Computed properties of Ga3Al2As2Sb3 (Imm2)

The starting structure is that of GaSb (F-43m), with 2/5 of the Ga replaced by Al and 2/5 of the Sb replaced by As in one ordered arrangement.

GPAW relaxed the cell in PBEsol, with GPAW's PBE PAW data sets, plane waves to 550 eV, Gaussian smearing of 0.02 eV. That geometry also served for the hybrid HSE06@PBE (GPAW). A copy was also relaxed with the machine-learned potential PET-MAD-S 1.6+D3(BJ).

Computing times, on virtual CPUs of a shared server
Method | k-points | One run
PBEsol (GPAW) | 6×6×6 | 6.7 min on 6 CPUs
HSE06@PBE (GPAW) | 3×3×3 | 6.2 min on 4 CPUs
PET-MAD-S 1.6+D3(BJ) | n/a | under 1 s on 1 CPU
One run is the wall time to compute the 10-atom cell from scratch, at fixed geometry with those k-points, plus any analysis of its bands, orbitals and charges, which differs between methods.

Property | PBEsol | HSE06@PBE | PET-MAD-S 1.6+D3(BJ)
Band gap (eV) | 0.31 | 1.00 | n/a
Formation energy (eV/atom) | −0.192 | n/a | −0.301
Volume per atom (Å³) | 26.39 | n/a | 26.09
Bulk modulus (GPa) | n/a | n/a | 57

In PBEsol the gap is direct; the valence edge is mainly Sb p; the conduction edge is mainly Ga s and As s.

At 0 K, PET-MAD-S 1.6+D3(BJ) finds no imaginary vibration in a supercell of 80 atoms.

data_Ga3Al2As2Sb3
_symmetry_space_group_name_H-M 'Imm2'
_symmetry_Int_Tables_number 44
_cell_length_a 4.219
_cell_length_b 21.047
_cell_length_c 5.943
_cell_angle_alpha 90
_cell_angle_beta 90
_cell_angle_gamma 90
loop_
_atom_site_label
_atom_site_fract_x
_atom_site_fract_y
_atom_site_fract_z
Al1 0 0.1922 0.0122
Ga1 0 0 0.0127
Ga2 0 0.4 0.9819
As1 0 0.0967 0.2517
Sb1 0 0.2999 0.248
Sb2 0 0.5 0.2495

Al has 1 As at 2.46 and 3 Sb at 2.64 to 2.66 Å; Ga has 2 As at 2.48 to 2.52 and 2 Sb at 2.63 to 2.64 Å.